Relaxed structures: Al3B3P4As2

One point defect at a time was put into Al3B3P4As2: B vacancy (next to 4 P); As-on-B antisite (next to 3 As and 1 P); As vacancy (4-fold site). The perfect cell has 48 atoms. Its lattice was held, and the atoms relaxed.

Al3B3P4As2 (P3m1), relaxed in r2SCAN+D3(BJ):
{"group": "P3m1", "cell": {"a": 3.568, "c": 17.982}, "sites": [["Al", "1b", "1/3", "2/3", 0.3371], ["Al", "1c", "2/3", "1/3", 0.1543], ["Al", "1c", "2/3", "1/3", 0.6757], ["As", "1a", 0, 0, 0.6169], ["As", "1c", "2/3", "1/3", 0.8119], ["B", "1a", 0, 0, 0.5017], ["B", "1a", 0, 0, 0.9917], ["B", "1b", "1/3", "2/3", 0.8494], ["P", "1a", 0, 0, 0.1012], ["P", "1b", "1/3", "2/3", 0.4685], ["P", "1b", "1/3", "2/3", 0.9576], ["P", "1c", "2/3", "1/3", 0.2841]]}

A neutral B vacancy (next to 4 P) in Al3B3P4As2 (P3m1), 48-atom cell, spin-polarized, relaxed in r2SCAN:
{"group": "P3m1", "cell": {"a": 7.17, "c": 18.041}, "sites": [["Al", "1a", 0, 0, 0.6685], ["Al", "1c", "2/3", "1/3", 0.3264], ["Al", "1c", "2/3", "1/3", 0.8429], ["Al", "3d", 0.0043, 0.5021, 0.6641], ["Al", "3d", 0.1661, 0.3322, 0.3211], ["Al", "3d", 0.1785, 0.3569, 0.8507], ["As", "1b", "1/3", "2/3", 0.3814], ["As", "1c", "2/3", "1/3", 0.191], ["As", "3d", 0.1664, 0.3329, 0.1838], ["As", "3d", 0.33, 0.165, 0.3842], ["B", "1a", 0, 0, 0.1467], ["B", "1b", "1/3", "2/3", 0.4975], ["B", "3d", 0.331, 0.1655, 0.4998], ["B", "3d", 0.3434, 0.1717, 0.0045], ["B", "3d", 0.5025, 0.005, 0.1466], ["P", "1a", 0, 0, 0.0391], ["P", "1a", 0, 0, 0.5351], ["P", "1b", "1/3", "2/3", 0.9235], ["P", "1c", "2/3", "1/3", 0.7128], ["P", "3d", 0.0017, 0.5009, 0.532], ["P", "3d", 0.168, 0.3359, 0.7192], ["P", "3d", 0.3332, 0.1666, 0.8959], ["P", "3d", 0.5165, 0.0331, 0.0401]]}

A neutral B vacancy (next to 4 P) in Al3B3P4As2 (P3m1), 48-atom cell, spin-polarized, relaxed in PBEsol (doubtful):
{"group": "P3m1", "cell": {"a": 7.123, "c": 18.052}, "sites": [["Al", "1b", "1/3", "2/3", 0.3243], ["Al", "1b", "1/3", "2/3", 0.8416], ["Al", "1c", "2/3", "1/3", 0.6695], ["Al", "3d", 0.1632, 0.3264, 0.6635], ["Al", "3d", 0.2988, 0.1494, 0.8529], ["Al", "3d", 0.3353, 0.1676, 0.3197], ["As", "1a", 0, 0, 0.3813], ["As", "1b", "1/3", "2/3", 0.1877], ["As", "3d", 0.3336, 0.1668, 0.1821], ["As", "3d", 0.5015, 0.0031, 0.3849], ["B", "1a", 0, 0, 0.497], ["B", "1c", "2/3", "1/3", 0.1455], ["B", "3d", 0.0097, 0.5048, 0.0044], ["B", "3d", 0.1683, 0.3366, 0.1451], ["B", "3d", 0.5012, 0.0023, 0.5003], ["P", "1a", 0, 0, 0.9392], ["P", "1b", "1/3", "2/3", 0.7115], ["P", "1c", "2/3", "1/3", 0.038], ["P", "1c", "2/3", "1/3", 0.5353], ["P", "3d", 0.1655, 0.331, 0.5312], ["P", "3d", 0.1811, 0.3622, 0.0382], ["P", "3d", 0.3296, 0.1648, 0.7215], ["P", "3d", 0.5005, 0.0009, 0.8962]]}

A neutral B vacancy (next to 4 P) in Al3B3P4As2 (P3m1), 48-atom cell, spin-polarized, relaxed in r2SCAN+D3(BJ):
{"group": "P3m1", "cell": {"a": 7.136, "c": 17.982}, "sites": [["Al", "1a", 0, 0, 0.6685], ["Al", "1c", "2/3", "1/3", 0.3263], ["Al", "1c", "2/3", "1/3", 0.8426], ["Al", "3d", 0.0045, 0.5022, 0.6637], ["Al", "3d", 0.1661, 0.3322, 0.3211], ["Al", "3d", 0.1791, 0.3582, 0.8507], ["As", "1b", "1/3", "2/3", 0.3813], ["As", "1c", "2/3", "1/3", 0.1908], ["As", "3d", 0.1665, 0.333, 0.1839], ["As", "3d", 0.3299, 0.165, 0.3842], ["B", "1a", 0, 0, 0.1468], ["B", "1b", "1/3", "2/3", 0.4973], ["B", "3d", 0.3311, 0.1655, 0.4998], ["B", "3d", 0.3423, 0.1711, 0.0046], ["B", "3d", 0.5023, 0.0047, 0.1467], ["P", "1a", 0, 0, 0.0391], ["P", "1a", 0, 0, 0.5351], ["P", "1b", "1/3", "2/3", 0.9253], ["P", "1c", "2/3", "1/3", 0.7126], ["P", "3d", 0.0018, 0.5009, 0.5318], ["P", "3d", 0.1682, 0.3364, 0.7195], ["P", "3d", 0.3329, 0.1665, 0.8959], ["P", "3d", 0.5158, 0.0317, 0.0399]]}

A neutral As-on-B antisite (next to 3 As and 1 P) in Al3B3P4As2 (P3m1), 48-atom cell, relaxed in r2SCAN:
{"group": "P3m1", "cell": {"a": 7.17, "c": 18.041}, "sites": [["Al", "1a", 0, 0, 0.6628], ["Al", "1c", "2/3", "1/3", 0.3237], ["Al", "1c", "2/3", "1/3", 0.8434], ["Al", "3d", 0.167, 0.3339, 0.8447], ["Al", "3d", 0.1707, 0.3414, 0.328], ["Al", "3d", 0.5001, 0.0003, 0.6635], ["As", "1a", 0, 0, 0.1581], ["As", "1b", "1/3", "2/3", 0.3902], ["As", "1c", "2/3", "1/3", 0.1872], ["As", "3d", 0.1928, 0.3856, 0.1935], ["As", "3d", 0.3342, 0.1671, 0.3826], ["B", "1b", "1/3", "2/3", 0.007], ["B", "1b", "1/3", "2/3", 0.5031], ["B", "3d", 0.3338, 0.1669, 0.4985], ["B", "3d", 0.3368, 0.1684, 0.0053], ["B", "3d", 0.5001, 0.0003, 0.1484], ["P", "1a", 0, 0, 0.0313], ["P", "1a", 0, 0, 0.5312], ["P", "1b", "1/3", "2/3", 0.8978], ["P", "1c", "2/3", "1/3", 0.7152], ["P", "3d", 0.0004, 0.5002, 0.0405], ["P", "3d", 0.1665, 0.333, 0.7154], ["P", "3d", 0.3351, 0.1675, 0.8965], ["P", "3d", 0.5006, 0.0013, 0.5328]]}

A neutral As-on-B antisite (next to 3 As and 1 P) in Al3B3P4As2 (P3m1), 48-atom cell, relaxed in PBEsol:
{"group": "P3m1", "cell": {"a": 7.123, "c": 18.052}, "sites": [["Al", "1a", 0, 0, 0.6619], ["Al", "1c", "2/3", "1/3", 0.3228], ["Al", "1c", "2/3", "1/3", 0.8432], ["Al", "3d", 0.167, 0.3341, 0.8448], ["Al", "3d", 0.1709, 0.3418, 0.3273], ["Al", "3d", 0.5001, 0.0001, 0.6627], ["As", "1a", 0, 0, 0.1572], ["As", "1b", "1/3", "2/3", 0.3913], ["As", "1c", "2/3", "1/3", 0.1864], ["As", "3d", 0.1928, 0.3856, 0.193], ["As", "3d", 0.3344, 0.1672, 0.3833], ["B", "1b", "1/3", "2/3", 0.0079], ["B", "1b", "1/3", "2/3", 0.5038], ["B", "3d", 0.3338, 0.1669, 0.4988], ["B", "3d", 0.3369, 0.1684, 0.006], ["B", "3d", 0.5008, 0.0017, 0.1481], ["P", "1a", 0, 0, 0.0301], ["P", "1a", 0, 0, 0.5306], ["P", "1b", "1/3", "2/3", 0.8992], ["P", "1c", "2/3", "1/3", 0.7154], ["P", "3d", 0.0002, 0.5001, 0.0405], ["P", "3d", 0.1665, 0.3329, 0.7158], ["P", "3d", 0.3353, 0.1676, 0.8977], ["P", "3d", 0.5007, 0.0014, 0.5321]]}

A neutral As-on-B antisite (next to 3 As and 1 P) in Al3B3P4As2 (P3m1), 48-atom cell, relaxed in r2SCAN+D3(BJ):
{"group": "P3m1", "cell": {"a": 7.136, "c": 17.982}, "sites": [["Al", "1a", 0, 0, 0.6625], ["Al", "1c", "2/3", "1/3", 0.3235], ["Al", "1c", "2/3", "1/3", 0.8433], ["Al", "3d", 0.167, 0.334, 0.8446], ["Al", "3d", 0.1707, 0.3414, 0.3278], ["Al", "3d", 0.5001, 0.0003, 0.6632], ["As", "1a", 0, 0, 0.1581], ["As", "1b", "1/3", "2/3", 0.3903], ["As", "1c", "2/3", "1/3", 0.1872], ["As", "3d", 0.1928, 0.3856, 0.1936], ["As", "3d", 0.3342, 0.1671, 0.3826], ["B", "1b", "1/3", "2/3", 0.0072], ["B", "1b", "1/3", "2/3", 0.5032], ["B", "3d", 0.3338, 0.1669, 0.4986], ["B", "3d", 0.3369, 0.1685, 0.0055], ["B", "3d", 0.5005, 0.0009, 0.1485], ["P", "1a", 0, 0, 0.0312], ["P", "1a", 0, 0, 0.5311], ["P", "1b", "1/3", "2/3", 0.898], ["P", "1c", "2/3", "1/3", 0.7152], ["P", "3d", 0.0003, 0.5001, 0.0406], ["P", "3d", 0.1665, 0.333, 0.7154], ["P", "3d", 0.3351, 0.1675, 0.8967], ["P", "3d", 0.5007, 0.0013, 0.5327]]}

A neutral As vacancy (4-fold site) in Al3B3P4As2 (P3m1), 48-atom cell, spin-polarized, relaxed in r2SCAN:
{"group": "P3m1", "cell": {"a": 7.17, "c": 18.041}, "sites": [["Al", "1a", 0, 0, 0.6626], ["Al", "1c", "2/3", "1/3", 0.3247], ["Al", "1c", "2/3", "1/3", 0.8467], ["Al", "3d", 0.1666, 0.3333, 0.8451], ["Al", "3d", 0.1915, 0.383, 0.3261], ["Al", "3d", 0.5009, 0.0018, 0.6622], ["As", "1c", "2/3", "1/3", 0.188], ["As", "3d", 0.1678, 0.3356, 0.1892], ["As", "3d", 0.3274, 0.1637, 0.3807], ["B", "1a", 0, 0, 0.1532], ["B", "1b", "1/3", "2/3", 0.0077], ["B", "1b", "1/3", "2/3", 0.5111], ["B", "3d", 0.0009, 0.5005, 0.1504], ["B", "3d", 0.3317, 0.1659, 0.4965], ["B", "3d", 0.3332, 0.1666, 0.0085], ["P", "1a", 0, 0, 0.044], ["P", "1a", 0, 0, 0.5307], ["P", "1b", "1/3", "2/3", 0.898], ["P", "1c", "2/3", "1/3", 0.7166], ["P", "3d", 0, 0.5, 0.0423], ["P", "3d", 0.0019, 0.501, 0.53], ["P", "3d", 0.167, 0.334, 0.7147], ["P", "3d", 0.3323, 0.1661, 0.8987]]}

A neutral As vacancy (4-fold site) in Al3B3P4As2 (P3m1), 48-atom cell, spin-polarized, relaxed in PBEsol:
{"group": "P3m1", "cell": {"a": 7.123, "c": 18.052}, "sites": [["Al", "1b", "1/3", "2/3", 0.3241], ["Al", "1b", "1/3", "2/3", 0.8468], ["Al", "1c", "2/3", "1/3", 0.6618], ["Al", "3d", 0.1671, 0.3343, 0.6609], ["Al", "3d", 0.2769, 0.1384, 0.326], ["Al", "3d", 0.3335, 0.1668, 0.8451], ["As", "1b", "1/3", "2/3", 0.1872], ["As", "3d", 0.3305, 0.1653, 0.1888], ["As", "3d", 0.5043, 0.0086, 0.3806], ["B", "1a", 0, 0, 0.0085], ["B", "1a", 0, 0, 0.5163], ["B", "1c", "2/3", "1/3", 0.1537], ["B", "3d", 0.1661, 0.3322, 0.1503], ["B", "3d", 0.5001, 0.0002, 0.0094], ["B", "3d", 0.5016, 0.0032, 0.4958], ["P", "1a", 0, 0, 0.8992], ["P", "1b", "1/3", "2/3", 0.7165], ["P", "1c", "2/3", "1/3", 0.0446], ["P", "1c", "2/3", "1/3", 0.5298], ["P", "3d", 0.1658, 0.3316, 0.5284], ["P", "3d", 0.1666, 0.3332, 0.0424], ["P", "3d", 0.3325, 0.1663, 0.7148], ["P", "3d", 0.5006, 0.0012, 0.9]]}

A neutral As vacancy (4-fold site) in Al3B3P4As2 (P3m1), 48-atom cell, spin-polarized, relaxed in r2SCAN+D3(BJ):
{"group": "P3m1", "cell": {"a": 7.136, "c": 17.982}, "sites": [["Al", "1a", 0, 0, 0.6624], ["Al", "1c", "2/3", "1/3", 0.3245], ["Al", "1c", "2/3", "1/3", 0.8466], ["Al", "3d", 0.1667, 0.3333, 0.845], ["Al", "3d", 0.1924, 0.3848, 0.3263], ["Al", "3d", 0.5009, 0.0018, 0.6618], ["As", "1c", "2/3", "1/3", 0.188], ["As", "3d", 0.1678, 0.3357, 0.1894], ["As", "3d", 0.327, 0.1635, 0.3806], ["B", "1a", 0, 0, 0.1536], ["B", "1b", "1/3", "2/3", 0.0079], ["B", "1b", "1/3", "2/3", 0.5101], ["B", "3d", 0.001, 0.5005, 0.1506], ["B", "3d", 0.3318, 0.1659, 0.4964], ["B", "3d", 0.3331, 0.1666, 0.0087], ["P", "1a", 0, 0, 0.0442], ["P", "1a", 0, 0, 0.5306], ["P", "1b", "1/3", "2/3", 0.8982], ["P", "1c", "2/3", "1/3", 0.7166], ["P", "3d", 0.0001, 0.5, 0.0424], ["P", "3d", 0.002, 0.501, 0.5297], ["P", "3d", 0.1671, 0.3341, 0.7147], ["P", "3d", 0.3322, 0.1661, 0.8989]]}
